Cu7Ag5 (Pmm2)

This crystal was derived from Pd7Ag5 (Pmm2) by replacing Pd by Cu.

Method
Structure relaxed by PBEsol in the program VASP. Also run on that structure: r2SCAN (VASP). Relaxed separately: the machine-learned potential PET-OMAD-S.

Computing times, on virtual CPUs of a shared Intel Xeon server
Method | k-points | One run
PBEsol (VASP) | 11×4×4 | 4.3 min on 2 CPUs
r2SCAN (VASP) | 11×4×4 | 3.9 min on 8 CPUs
PET-OMAD-S | n/a | under 1 s on 1 CPU
One run is the wall time to compute the 12-atom cell from scratch, at fixed geometry with those k-points, plus any analysis of its bands, orbitals and charges, which differs between methods.

Optical values are for the mean permittivity over polarisations, from direct transitions, broadened by 0.1 eV or more, and lack excitons, local fields and phonons. They have a k-mesh of their own (16×6×6), which can leave them a few per cent off. Free electrons have Gaussian fillings of 0.2 eV here, and an assumed damping of 0.1 eV. In tests on known metals, the reflectance of orange or red light was typically 5 points off, but up to 30 in coloured ones such as copper and gold. A good reflector's index mostly follows from the damping, and can be several times off. In tests on known crystals, the index and extinction at 193 nm were typically 0.1 off, and at times 0.6. The density of states is a broadened average over interpolated bands, and can be 20% or more from the value at the Fermi level itself.

Structure
Orthorhombic, Pmm2 (No. 25), with a = 2.713 Å, b = 8.166 Å, c = 7.422 Å
Cu 1a (0, 0, 0.014), 1a (0, 0, 0.470), 1d (1/2, 1/2, 0.713), 2g (0, 0.322, 0.490), 2h (1/2, 0.160, 0.249)
Ag 1d (1/2, 1/2, 0.265), 2g (0, 0.331, 0.993), 2h (1/2, 0.163, 0.732)

Properties
Property | PBEsol | PET-OMAD-S | r2SCAN
Formation energy (eV/atom) | 0.095 | 0.096 | n/a
Volume per atom (Å³) | 13.70 | 13.68 | n/a
Reflectance at 589 nm (%) | 79.0 | n/a | 84.7
Refractive index at 589 nm | 0.85 | n/a | 0.65
Extinction coefficient at 193 nm | 1.53 | n/a | 1.55
Bulk modulus (GPa) | n/a | 135 | n/a
Density of states within 0.4 eV of E_F (states/eV per atom) | 0.29 | n/a | 0.27

It has no band gap in PBEsol. The force field EAM has no result, as it relaxes the crystal to another structure.

Stability
At 0 K, PET-OMAD-S finds no imaginary vibration in a supercell of 48 atoms. In PBEsol it is unstable against its elements.